Relaxed structures: NbW2MoSi8

Films of NbW2MoSi8 with (010) faces were cut to different thicknesses. Each has the bulk's composition, and bare surfaces. Indices refer to the conventional cell of the ordered crystal (Cmmm). The in-plane lattice was held at the bulk's, and all atoms relaxed.

The (010) surface of NbW2MoSi8 (Cmmm), 4.0 Å film, relaxed in PBEsol (VASP):
12
Lattice="9.0874 0 0 0 4.5449 0 0 0 15.6294" pbc="T T F"
Si 0 0 6.587
Si 4.544 0 6.582
Si 2.339 2.272 6.592
Si 6.748 2.272 6.592
W 2.306 0 7.815
W 6.782 0 7.815
Nb 0 2.272 7.815
Mo 4.544 2.272 7.815
Si 0 0 9.042
Si 4.544 0 9.048
Si 2.339 2.272 9.037
Si 6.748 2.272 9.037

The (010) surface of NbW2MoSi8 (Cmmm), 7.9 Å film, relaxed in PBEsol (VASP):
24
Lattice="9.0874 0 0 0 4.5449 0 0 0 19.581" pbc="T T F"
Si 0 0 6.578
Si 4.544 0 6.592
Si 2.362 2.272 6.654
Si 6.725 2.272 6.654
Nb 0 2.272 7.685
W 2.294 0 7.894
W 6.794 0 7.894
Mo 4.544 2.272 7.863
Si 0 0 9.139
Si 4.544 0 9.15
Si 2.282 2.272 9.161
Si 6.805 2.272 9.161
Si 2.282 0 10.42
Si 6.805 0 10.42
Si 0 2.272 10.442
Si 4.544 2.272 10.431
Mo 4.544 0 11.718
W 2.294 2.272 11.687
W 6.794 2.272 11.687
Nb 0 0 11.896
Si 2.362 0 12.927
Si 6.725 0 12.927
Si 0 2.272 13.003
Si 4.544 2.272 12.989

The (010) surface of NbW2MoSi8 (Cmmm), 11.9 Å film, relaxed in PBEsol (VASP):
36
Lattice="9.0874 0 0 0 4.5449 0 0 0 23.5326" pbc="T T F"
Si 0 0 6.553
Si 4.544 0 6.614
Si 2.399 2.272 6.627
Si 6.688 2.272 6.627
Nb 0 2.272 7.619
W 2.306 0 7.888
W 6.781 0 7.888
Mo 4.544 2.272 7.897
Si 0 0 9.109
Si 2.265 2.272 9.141
Si 6.823 2.272 9.141
Si 4.544 0 9.159
Si 2.295 0 10.444
Si 6.793 0 10.444
Si 0 2.272 10.427
Si 4.544 2.272 10.464
Nb 0 0 11.766
Mo 4.544 0 11.766
W 2.264 2.272 11.766
W 6.823 2.272 11.766
Si 2.295 0 13.088
Si 6.793 0 13.088
Si 0 2.272 13.105
Si 4.544 2.272 13.069
Si 0 0 14.424
Si 4.544 0 14.373
Si 2.265 2.272 14.392
Si 6.823 2.272 14.392
W 2.306 0 15.644
W 6.781 0 15.644
Mo 4.544 2.272 15.636
Nb 0 2.272 15.914
Si 4.544 0 16.918
Si 2.399 2.272 16.906
Si 6.688 2.272 16.906
Si 0 0 16.98
